Relaxed structures: PdAuAgCu

In PdAuAgCu, every Au atom was replaced by Zn or In. Each began in the structure of PdAuAgCu, and the atoms and the lattice relaxed within its symmetry.

PdAuAgCu (P4mm), relaxed in r2SCAN (our DFT code):
{"group": "P4mm", "cell": {"a": 2.899, "c": 7.265}, "sites": [["Ag", "1b", 0.5, 0.5, 0.735], ["Au", "1a", 0, 0, 0.45], ["Cu", "1b", 0.5, 0.5, 0.2171], ["Pd", "1a", 0, 0, 0.0018]]}

PdAuAgCu (P4mm), relaxed in PBEsol (our DFT code):
{"group": "P4mm", "cell": {"a": 2.845, "c": 7.338}, "sites": [["Ag", "1b", 0.5, 0.5, 0.7342], ["Au", "1a", 0, 0, 0.4524], ["Cu", "1b", 0.5, 0.5, 0.2176], ["Pd", "1a", 0, 0, 0.9996]]}

PdAuAgCu (P4mm), relaxed in optB88-vdW (VASP):
{"group": "P4mm", "cell": {"a": 2.925, "c": 7.327}, "sites": [["Ag", "1b", 0.5, 0.5, 0.7352], ["Au", "1a", 0, 0, 0.4516], ["Cu", "1b", 0.5, 0.5, 0.2167], ["Pd", "1a", 0, 0, 0.0004]]}

PdAuAgCu (P4mm), relaxed in r2SCAN+D3(BJ)-ATM+SOC (our DFT code):
{"group": "P4mm", "cell": {"a": 2.873, "c": 7.303}, "sites": [["Ag", "1b", 0.5, 0.5, 0.7343], ["Au", "1a", 0, 0, 0.4505], ["Cu", "1b", 0.5, 0.5, 0.2178], ["Pd", "1a", 0, 0, 0.0011]]}

PdAuAgCu (P4mm), relaxed in MS-PBEl (VASP):
{"group": "P4mm", "cell": {"a": 2.848, "c": 7.417}, "sites": [["Ag", "1b", 0.5, 0.5, 0.7337], ["Au", "1a", 0, 0, 0.4514], ["Cu", "1b", 0.5, 0.5, 0.2182], ["Pd", "1a", 0, 0, 0.0005]]}

PdAuAgCu (P4mm), relaxed in HSE06 (our DFT code):
{"group": "P4mm", "cell": {"a": 2.902, "c": 7.362}, "sites": [["Ag", "1b", 0.5, 0.5, 0.7348], ["Au", "1a", 0, 0, 0.4515], ["Cu", "1b", 0.5, 0.5, 0.2172], ["Pd", "1a", 0, 0, 0.0003]]}

PdZnAgCu (P4mm), relaxed in PBEsol (our DFT code):
{"group": "P4mm", "cell": {"a": 2.973, "c": 6.311}, "sites": [["Ag", "1b", 0.5, 0.5, 0.7132], ["Cu", "1b", 0.5, 0.5, 0.2382], ["Pd", "1a", 0, 0, 0.0042], ["Zn", "1a", 0, 0, 0.4481]]}

PdZnAgCu (P4mm), relaxed in optB88-vdW (VASP) (doubtful: it relaxed to a cell whose proportions differ from the given one's by over 8%):
{"group": "P4mm", "cell": {"a": 3.144, "c": 5.985}, "sites": [["Ag", "1b", 0.5, 0.5, 0.7144], ["Cu", "1b", 0.5, 0.5, 0.2353], ["Pd", "1a", 0, 0, 0.0039], ["Zn", "1a", 0, 0, 0.4502]]}

PdZnAgCu (P4mm), relaxed in r2SCAN+D3(BJ)-ATM+SOC (our DFT code):
{"group": "P4mm", "cell": {"a": 2.987, "c": 6.324}, "sites": [["Ag", "1b", 0.5, 0.5, 0.7129], ["Cu", "1b", 0.5, 0.5, 0.2388], ["Pd", "1a", 0, 0, 0.0055], ["Zn", "1a", 0, 0, 0.4466]]}

PdZnAgCu (P4mm), relaxed in MS-PBEl (VASP):
{"group": "P4mm", "cell": {"a": 2.977, "c": 6.411}, "sites": [["Ag", "1b", 0.5, 0.5, 0.7137], ["Cu", "1b", 0.5, 0.5, 0.2374], ["Pd", "1a", 0, 0, 0.0054], ["Zn", "1a", 0, 0, 0.4474]]}

PdZnAgCu (P4mm), relaxed in HSE06 (our DFT code) (doubtful: it relaxed to a cell whose proportions differ from the given one's by over 8%):
{"group": "P4mm", "cell": {"a": 3.136, "c": 5.981}, "sites": [["Ag", "1b", 0.5, 0.5, 0.7162], ["Cu", "1b", 0.5, 0.5, 0.2333], ["Pd", "1a", 0, 0, 0.0044], ["Zn", "1a", 0, 0, 0.4499]]}

PdInAgCu (P4mm), unstable to distortion according to a learned potential, relaxed in PBEsol (our DFT code):
{"group": "P4mm", "cell": {"a": 3.339, "c": 5.717}, "sites": [["Ag", "1b", 0.5, 0.5, 0.7376], ["Cu", "1b", 0.5, 0.5, 0.2074], ["In", "1a", 0, 0, 0.4635], ["Pd", "1a", 0, 0, 0.9952]]}

PdInAgCu (P4mm), unstable to distortion according to a learned potential, relaxed in optB88-vdW (VASP):
{"group": "P4mm", "cell": {"a": 3.417, "c": 5.78}, "sites": [["Ag", "1b", 0.5, 0.5, 0.7391], ["Cu", "1b", 0.5, 0.5, 0.2053], ["In", "1a", 0, 0, 0.4641], ["Pd", "1a", 0, 0, 0.9954]]}

PdInAgCu (P4mm), unstable to distortion according to a learned potential, relaxed in r2SCAN+D3(BJ)-ATM+SOC (our DFT code):
{"group": "P4mm", "cell": {"a": 3.346, "c": 5.759}, "sites": [["Ag", "1b", 0.5, 0.5, 0.7378], ["Cu", "1b", 0.5, 0.5, 0.2077], ["In", "1a", 0, 0, 0.462], ["Pd", "1a", 0, 0, 0.9962]]}

PdInAgCu (P4mm), unstable to distortion according to a learned potential, relaxed in MS-PBEl (VASP):
{"group": "P4mm", "cell": {"a": 3.36, "c": 5.753}, "sites": [["Ag", "1b", 0.5, 0.5, 0.7374], ["Cu", "1b", 0.5, 0.5, 0.2068], ["In", "1a", 0, 0, 0.4633], ["Pd", "1a", 0, 0, 0.9964]]}

PdInAgCu (P4mm), unstable to distortion according to a learned potential, relaxed in HSE06 (our DFT code):
{"group": "P4mm", "cell": {"a": 3.372, "c": 5.843}, "sites": [["Ag", "1b", 0.5, 0.5, 0.7385], ["Cu", "1b", 0.5, 0.5, 0.2073], ["In", "1a", 0, 0, 0.461], ["Pd", "1a", 0, 0, 0.997]]}

PdInAgCu (P4mm), held on the lattice of PdAuAgCu, relaxed in r2SCAN (our DFT code):
{"group": "P4mm", "cell": {"a": 2.899, "c": 7.265}, "sites": [["Ag", "1b", 0.5, 0.5, 0.7419], ["Cu", "1b", 0.5, 0.5, 0.2095], ["In", "1a", 0, 0, 0.4513], ["Pd", "1a", 0, 0, 0.0011]]}

PdInAgCu (P4mm), held on the lattice of PdAuAgCu, relaxed in PBEsol (our DFT code):
{"group": "P4mm", "cell": {"a": 2.845, "c": 7.338}, "sites": [["Ag", "1b", 0.5, 0.5, 0.7407], ["Cu", "1b", 0.5, 0.5, 0.2107], ["In", "1a", 0, 0, 0.4537], ["Pd", "1a", 0, 0, 0.9987]]}

PdInAgCu (P4mm), held on the lattice of PdAuAgCu, relaxed in optB88-vdW (VASP):
{"group": "P4mm", "cell": {"a": 2.925, "c": 7.327}, "sites": [["Ag", "1b", 0.5, 0.5, 0.7429], ["Cu", "1b", 0.5, 0.5, 0.2083], ["In", "1a", 0, 0, 0.4527], ["Pd", "1a", 0, 0, 0.9999]]}

PdInAgCu (P4mm), held on the lattice of PdAuAgCu, relaxed in r2SCAN+D3(BJ)-ATM+SOC (our DFT code):
{"group": "P4mm", "cell": {"a": 2.873, "c": 7.303}, "sites": [["Ag", "1b", 0.5, 0.5, 0.7412], ["Cu", "1b", 0.5, 0.5, 0.2102], ["In", "1a", 0, 0, 0.4519], ["Pd", "1a", 0, 0, 0.0004]]}

PdInAgCu (P4mm), held on the lattice of PdAuAgCu, relaxed in MS-PBEl (VASP):
{"group": "P4mm", "cell": {"a": 2.848, "c": 7.417}, "sites": [["Ag", "1b", 0.5, 0.5, 0.7409], ["Cu", "1b", 0.5, 0.5, 0.2099], ["In", "1a", 0, 0, 0.4535], ["Pd", "1a", 0, 0, 0.9995]]}

PdInAgCu (P4mm), held on the lattice of PdAuAgCu, relaxed in HSE06 (our DFT code):
{"group": "P4mm", "cell": {"a": 2.902, "c": 7.363}, "sites": [["Ag", "1b", 0.5, 0.5, 0.7419], ["Cu", "1b", 0.5, 0.5, 0.2097], ["In", "1a", 0, 0, 0.452], ["Pd", "1a", 0, 0, 0.0003]]}
